Computed properties of Pd2Fe3Co2 (Imm2)

Pd2Fe3Co2 was modelled from Mn2Fe3Co2 (Cm; itself made from Fe by substitution) by replacing Mn by Pd.

How was it computed?
We optimised the atoms and lattice with plane-wave PBEsol in our DFT code, keeping the symmetry. We then ran the hybrid HSE06 (our DFT code) on the result. For comparison we relaxed it with the machine-learned potential MACE-MPA-0.

Computing times, on virtual CPUs of a shared AMD EPYC server
Method | k-points | One run
PBEsol (our DFT code) | 15×9×9 | 4.9 min on 2 CPUs
HLE17 (VASP) | 15×9×9 | not given
r2SCAN (our DFT code) | 15×9×9 | 1.9 min on 6 CPUs
HSE06 (our DFT code) | 12×7×7 | 5.4 min on 16 CPUs
MACE-MPA-0 | n/a | under 1 s on 1 CPU
One run is the wall time to compute the 7-atom cell from scratch, at fixed geometry with those k-points, plus any analysis of its bands, orbitals and charges, which differs between methods.

The cell's proportions changed by 54% as it relaxed. HSE06 tends to make a metal's bands too wide and its moments too large, so a GGA is often nearer to measurement. The density of states is a broadened average over interpolated bands, and can be 20% or more from the value at the Fermi level itself. Bulk Pd2Fe3Co2 was computed with parallel spins. At its relaxed geometry under PBEsol, the lower of two antiparallel starts ends within 15 meV per magnetic atom, so the true order is left open.

Where are the atoms?
The crystal is orthorhombic (Imm2). Its primitive cell in extended XYZ format, in Å:
7
Lattice="0 -2.5935 0.4348 -3.4509 0 0 1.7254 2.3339 -9.939" pbc="T T T"
Pd 0 -0.455 -2.717
Pd 0 1.269 -8.341
Fe 0 -0.006 -0.038
Fe -1.725 -1.518 -1.101
Fe -1.725 0.213 -6.681
Co 0 -0.882 -5.264
Co -1.725 0.601 -4.371

What does the calculation predict?
Property | Method and value
Formation energy (eV/atom) | PBEsol gives 0.047, MACE-MPA-0 gives 0.036
Spin moment per atom (μB) | PBEsol gives 1.76, HSE06 gives 1.99
Volume per atom (Å³) | PBEsol gives 12.21, MACE-MPA-0 gives 12.92
Bulk modulus (GPa) | MACE-MPA-0 gives 157
Density of states at E_F (states/eV per atom) | PBEsol gives 0.76, HSE06 gives 0.33

It has no band gap in PBEsol, and the states at the Fermi level are mainly Fe d and Co d. It has none in HSE06 either.

What is known of its stability?
At 0 K, MACE-MPA-0 finds no imaginary vibration in a supercell of 56 atoms. In PBEsol it is unstable against its elements.